CdZnSn2Sb4 (Ama2)

This crystal was derived from CdZnSn2Sb4 (I-4; itself made from ZnSnSb2 by substitution) by rearranging the Cd and Sn atoms into a pattern of space group Ama2.

VASP relaxed the cell in PBE, with PBE PAW potentials (Zn, Cd, Sn_d, Sb), a 450 eV cutoff, Gaussian smearing of 0.1 eV. A copy was also relaxed with the machine-learned potential MACE-MPA-0.

Computing times, on virtual CPUs of a shared server
Method | k-points | One run
PBE (VASP) | 5×5×4 | 3.1 min on 8 CPUs
MACE-MPA-0 | n/a | under 1 s on 1 CPU
One run is the wall time to compute the 16-atom cell from scratch, at fixed geometry with those k-points, plus any analysis of its bands, orbitals and charges, which differs between methods.

The density of states is a broadened average over interpolated bands, and can be 20% or more from the value at the Fermi level itself.

Method | Formation energy (eV/atom) | Volume per atom (Å³) | Bulk modulus (GPa) | Density of states within 0.4 eV of E_F (states/eV per atom)
PBE | −0.025 | 34.53 | n/a | 0.19
MACE-MPA-0 | −0.024 | 34.16 | 39 | n/a

It has no band gap in PBE.

At 0 K, MACE-MPA-0 finds no imaginary vibration in a supercell of 64 atoms. In PBE another ordering, of space group C2, lies 23 meV/atom lower.

The crystal is orthorhombic (Ama2). Its primitive cell in extended XYZ format, in Å:
16
Lattice="3.2464 6.5591 3.2464 -3.2464 6.5591 -3.2464 -6.486 0 6.486" pbc="T T T"
Zn -3.128 3.312 0.115
Zn -3.358 3.312 6.371
Cd 0 0.09 0
Cd -3.243 0.09 3.243
Sn -3.243 6.469 3.243
Sn 0 6.469 0
Sn -0.078 3.258 3.165
Sn -6.408 3.258 3.321
Sb -4.862 4.86 1.474
Sb -4.717 4.86 8.105
Sb -1.532 8.309 1.711
Sb -4.777 1.638 4.952
Sb -1.709 1.638 1.534
Sb -4.954 8.309 4.775
Sb -1.769 4.86 -1.619
Sb -1.624 4.86 5.012